Relaxed structures: W2Se3Te

In a sheet of W2Se3Te, a fraction x of the W atoms was replaced by Mo. Every composition used one cell of 12 atoms with 4 of these sites, and the atoms and the in-plane lattice relaxed.

A sheet of W2Se3Te, relaxed in r2SCAN (VASP):
12
Lattice="-3.376 5.8357 0 -3.376 -5.8357 0 0 0 16.5799" pbc="T T F"
Se -3.376 -2.45 6.525
Se -3.376 3.386 6.525
Se -5.064 0.48 6.571
Se -1.688 0.48 6.571
W -3.376 -0.523 8.185
W -5.064 2.446 8.186
W -1.688 2.446 8.186
W -3.376 5.312 8.185
Se -3.376 -2.444 9.829
Se -3.376 3.392 9.829
Te -5.064 0.478 10.061
Te -1.688 0.478 10.061

A sheet of MoW3Se6Te2, relaxed in r2SCAN (VASP):
12
Lattice="-3.3759 5.8393 0 -3.3759 -5.8393 0 0 0 16.5782" pbc="T T F"
Se -3.376 -2.452 6.522
Se -3.376 3.389 6.523
Se -5.065 0.481 6.568
Se -1.687 0.481 6.568
Mo -3.376 -0.523 8.184
W -5.069 2.444 8.179
W -1.682 2.444 8.179
W -3.376 5.323 8.177
Se -3.376 -2.448 9.823
Se -3.376 3.395 9.817
Te -5.061 0.477 10.056
Te -1.691 0.477 10.056

A sheet of MoWSe3Te, relaxed in r2SCAN (VASP):
12
Lattice="-3.3811 5.8392 0 -3.3811 -5.8392 0 0 0 16.5747" pbc="T T F"
Se -3.381 -2.45 6.521
Se -3.381 3.389 6.521
Se -5.072 0.477 6.57
Se -1.691 0.477 6.57
W -3.381 -0.531 8.174
Mo -5.072 2.453 8.182
Mo -1.691 2.453 8.182
W -3.381 5.308 8.174
Se -3.381 -2.443 9.821
Se -3.381 3.396 9.821
Te -5.072 0.48 10.047
Te -1.691 0.48 10.047

A sheet of Mo3WSe6Te2, relaxed in r2SCAN (VASP):
12
Lattice="-3.3771 5.8424 0 -3.3771 -5.8424 0 0 0 16.5713" pbc="T T F"
Se -3.379 -2.452 6.522
Se -3.375 3.39 6.522
Se -5.066 0.481 6.567
Se -1.689 0.482 6.569
Mo -3.383 -0.52 8.177
Mo -5.066 2.443 8.178
W -1.689 2.448 8.173
Mo -3.371 5.322 8.177
Se -3.381 -2.448 9.814
Se -3.373 3.395 9.814
Te -1.689 0.475 10.046
Te -5.066 0.48 10.052

A sheet of Mo3WSe6Te2, relaxed in PBEsol (VASP):
12
Lattice="-3.3251 5.7488 0 -3.3251 -5.7488 0 0 0 16.5713" pbc="T T F"
Se -3.324 -2.412 6.513
Se -3.326 3.337 6.513
Se -4.988 0.474 6.555
Se -1.663 0.471 6.553
Mo -3.329 -0.511 8.174
Mo -4.988 2.404 8.179
W -1.663 2.408 8.174
Mo -3.321 5.238 8.174
Se -3.325 -2.406 9.829
Se -3.325 3.342 9.829
Te -4.988 0.471 10.059
Te -1.663 0.463 10.057
